Computed properties of NbVN2 (Pmm2)

The starting structure is that of NbN (P-6m2), with 1/2 of the Nb replaced by V in one ordered arrangement.

Method
We optimised the atoms and lattice with plane-wave PBEsol, keeping the symmetry. For comparison we relaxed it with the machine-learned potential PET-OMat-S.

Computing times, on virtual CPUs of a shared Intel Xeon (Granite Rapids) server
Method | k-points | One run
PBEsol | 15×14×8 | 56 s on 1 CPU
r2SCAN | 15×14×8 | 72 s on 1 CPU
PET-OMat-S | n/a | under 1 s on 1 CPU
One run is the wall time to compute the 4-atom cell from scratch, at fixed geometry with those k-points, plus any analysis of its bands, orbitals and charges, which differs between methods.

The density of states is a broadened average over interpolated bands, and can be 20% or more from the value at the Fermi level itself.

Properties
Property | PBEsol | PET-OMat-S
Formation energy (eV/atom) | −1.284 | −1.119
Volume per atom (Å³) | 9.55 | 9.92
Bulk modulus (GPa) | 339 | 325
Density of states at E_F (states/eV per atom) | 0.13 | n/a
Shear modulus (GPa) | 242 | 224
Highest phonon at Γ (cm⁻¹) | 632 | 654

It has no band gap in PBEsol, and the states at the Fermi level are mainly V d and Nb d.

Stability
At 0 K, PBEsol finds no imaginary vibration at the zone centre.

Structure
The crystal is orthorhombic (Pmm2). Its primitive cell in POSCAR format:
NbVN2
1.0
-2.7495 0 0
0 -2.8383 0
0 0 4.8934
N V Nb
2 1 1
Direct
0 0 0.6537
0 0.5 0.1785
0.5 0 0.3332
0.5 0.5 0.8346